Lu3Al5VO14 (P321)

The starting structure is that of La3Ga5SnO14 (P321), with Sn replaced by V, La replaced by Lu, and Ga replaced by Al.

Method
VASP relaxed the atoms and the lattice in PBE+U, with PBE PAW potentials (O, Al, V_pv, Lu_3), a 520 eV cutoff, Gaussian smearing of 0.05 eV, U = 3.25 eV on V d and 4×4×5 k-points along the computed cell's own vectors. r2SCAN was run once at that geometry, with no U, from the same starting spins. The spins are collinear and spin–orbit coupling is left out, so no moment has an orbital part. An atom's moment is the part within a sphere round it, so the atoms' moments needn't add up to the cell's. In a test, such moments on V to Ni lay typically 0.2 to 0.4 μB from measured ordered moments.

Computing times, on virtual CPUs of a shared Intel Xeon server
Method | k-points | Work | Runs | Total CPU time
PBE+U (VASP) | 4×4×5 | 1 cell of 23 atoms, relaxed | 2 | 28 min
r2SCAN (VASP) | 4×4×5 | 1 cell of 23 atoms, fixed geometry | 1 | 36 min
A total includes any relaxation, mostly from another method's geometry, and further runs for band edges, spin states, other properties or references, whose cells and meshes can differ.

A machine-learned potential finds that the relaxed structure, once disturbed, distorts and gains about 6 meV per atom or more. With the Lu_3 pseudopotential, Lu's bonds to O and F come out up to about 1% shorter than in all-electron runs with the same functional, and volumes up to 4% smaller. The PBE+U formation energy is against the pure elements, each relaxed by the same method but with no U on V. It includes the fitted corrections of Wang et al. (2021) that the Materials Project uses: −0.687 eV for each O and −1.700 eV for each V. In a test on known compounds, such values lay typically 0.05 eV per atom from measured enthalpies, and over 0.18 in one case of ten. It doesn't show whether the crystal is stable against other compounds.

Results
Property | Method and value
Net spin moment of the 23-atom cell | PBE+U gives 1.00 μB, r2SCAN gives 1.00 μB
Formation energy | PBE+U gives −3.495 eV/atom
Volume | PBE+U gives 11.22 Å³ per atom

In PBE+U the state given has parallel spins, and a gap at the computed k-points. Its spins started with sizes of 3 μB on V. The crystal was relaxed from a start with parallel spins. No other order was tried, so the true one is left open. The relaxation kept the symmetry of the atoms and their starting spins. Any distortions of under 0.02 Å were then averaged out.

Structure
The crystal is trigonal, P321 (No. 150), with a = 7.778 Å, c = 4.924 Å. These and the sites are of the conventional cell, and the computed one has 23 atoms.

Element | Site | Position | Spin moment in PBE+U (μB) | Spin moment in r2SCAN (μB)
O | 6g | 0.2251, 0.0681, 0.2444 | −0.01 | −0.01
O | 6g | 0.3287, 0.4611, 0.2950 | 0.00 | 0.00
O | 2d | 2/3, 1/3, 0.1885 | 0.00 | 0.00
Al | 2d | 1/3, 2/3, 0.4560 | 0.00 | 0.00
Al | 3f | 0, 0.7583, 1/2 | 0.00 | 0.00
V | 1a | 0, 0, 0 | 1.02 | 1.00
Lu | 3e | 0, 0.4244, 0 | 0.00 | 0.00